Relaxed structures: YZrAl4

In YZrAl4, every Al atom was replaced by Zn, In or Sn. Each began in the structure of YZrAl4, and the atoms and the lattice relaxed within its symmetry.

YZrAl4 (F-43m), relaxed in r2SCAN (our DFT code):
{"group": "F-43m", "cell": {"a": 7.674}, "sites": [["Al", "16e", 0.1247, 0.1247, 0.6247], ["Y", "4a", 0, 0, 0], ["Zr", "4c", 0.25, 0.25, 0.25]]}

YZrAl4 (F-43m), relaxed in AM05 (VASP):
{"group": "F-43m", "cell": {"a": 7.633}, "sites": [["Al", "16e", 0.1247, 0.1247, 0.6247], ["Y", "4a", 0, 0, 0], ["Zr", "4c", 0.25, 0.25, 0.25]]}

YZrAl4 (F-43m), relaxed in SOGGA11 (VASP):
{"group": "F-43m", "cell": {"a": 7.765}, "sites": [["Al", "16e", 0.1247, 0.1247, 0.6247], ["Y", "4a", 0, 0, 0], ["Zr", "4c", 0.25, 0.25, 0.25]]}

YZrZn4 (F-43m), relaxed in AM05 (VASP):
{"group": "F-43m", "cell": {"a": 7.44}, "sites": [["Y", "4a", 0, 0, 0], ["Zn", "16e", 0.1241, 0.1241, 0.6241], ["Zr", "4c", 0.25, 0.25, 0.25]]}

YZrZn4 (F-43m), relaxed in HSE06 (our DFT code):
{"group": "F-43m", "cell": {"a": 7.574}, "sites": [["Y", "4a", 0, 0, 0], ["Zn", "16e", 0.1238, 0.1238, 0.6238], ["Zr", "4c", 0.25, 0.25, 0.25]]}

YZrIn4 (F-43m), relaxed in PBEsol (our DFT code):
{"group": "F-43m", "cell": {"a": 8.192}, "sites": [["In", "16e", 0.1248, 0.1248, 0.6248], ["Y", "4a", 0, 0, 0], ["Zr", "4c", 0.25, 0.25, 0.25]]}

YZrIn4 (F-43m), relaxed in AM05 (VASP):
{"group": "F-43m", "cell": {"a": 8.196}, "sites": [["In", "16e", 0.1248, 0.1248, 0.6248], ["Y", "4a", 0, 0, 0], ["Zr", "4c", 0.25, 0.25, 0.25]]}

YZrIn4 (F-43m), relaxed in HSE06 (our DFT code):
{"group": "F-43m", "cell": {"a": 8.264}, "sites": [["In", "16e", 0.1247, 0.1247, 0.6247], ["Y", "4a", 0, 0, 0], ["Zr", "4c", 0.25, 0.25, 0.25]]}

YZrSn4 (F-43m), unstable to distortion according to a learned potential, relaxed in PBEsol (our DFT code):
{"group": "F-43m", "cell": {"a": 8.455}, "sites": [["Sn", "16e", 0.1247, 0.1247, 0.6247], ["Y", "4a", 0, 0, 0], ["Zr", "4c", 0.25, 0.25, 0.25]]}

YZrSn4 (F-43m), unstable to distortion according to a learned potential, relaxed in AM05 (VASP):
{"group": "F-43m", "cell": {"a": 8.459}, "sites": [["Sn", "16e", 0.1247, 0.1247, 0.6247], ["Y", "4a", 0, 0, 0], ["Zr", "4c", 0.25, 0.25, 0.25]]}

YZrSn4 (F-43m), unstable to distortion according to a learned potential, relaxed in SOGGA11 (VASP):
{"group": "F-43m", "cell": {"a": 8.674}, "sites": [["Sn", "16e", 0.1247, 0.1247, 0.6247], ["Y", "4a", 0, 0, 0], ["Zr", "4c", 0.25, 0.25, 0.25]]}

YZrSn4 (F-43m), unstable to distortion according to a learned potential, relaxed in HSE06 (our DFT code):
{"group": "F-43m", "cell": {"a": 8.523}, "sites": [["Sn", "16e", 0.1247, 0.1247, 0.6247], ["Y", "4a", 0, 0, 0], ["Zr", "4c", 0.25, 0.25, 0.25]]}

YZrSn4 (F-43m), unstable to distortion according to a learned potential, relaxed in LDA (CP2K):
{"group": "F-43m", "cell": {"a": 8.356}, "sites": [["Sn", "16e", 0.1247, 0.1247, 0.6247], ["Y", "4a", 0, 0, 0], ["Zr", "4c", 0.25, 0.25, 0.25]]}

YZrZn4 (F-43m), held on the lattice of YZrAl4, relaxed in r2SCAN (our DFT code):
{"group": "F-43m", "cell": {"a": 7.674}, "sites": [["Y", "4a", 0, 0, 0], ["Zn", "16e", 0.1238, 0.1238, 0.6238], ["Zr", "4c", 0.25, 0.25, 0.25]]}

YZrZn4 (F-43m), held on the lattice of YZrAl4, relaxed in PBEsol (our DFT code):
{"group": "F-43m", "cell": {"a": 7.632}, "sites": [["Y", "4a", 0, 0, 0], ["Zn", "16e", 0.1239, 0.1239, 0.6239], ["Zr", "4c", 0.25, 0.25, 0.25]]}

YZrZn4 (F-43m), held on the lattice of YZrAl4, relaxed in AM05 (VASP):
{"group": "F-43m", "cell": {"a": 7.633}, "sites": [["Y", "4a", 0, 0, 0], ["Zn", "16e", 0.124, 0.124, 0.624], ["Zr", "4c", 0.25, 0.25, 0.25]]}

YZrZn4 (F-43m), held on the lattice of YZrAl4, relaxed in HSE06 (our DFT code):
{"group": "F-43m", "cell": {"a": 7.674}, "sites": [["Y", "4a", 0, 0, 0], ["Zn", "16e", 0.1238, 0.1238, 0.6238], ["Zr", "4c", 0.25, 0.25, 0.25]]}
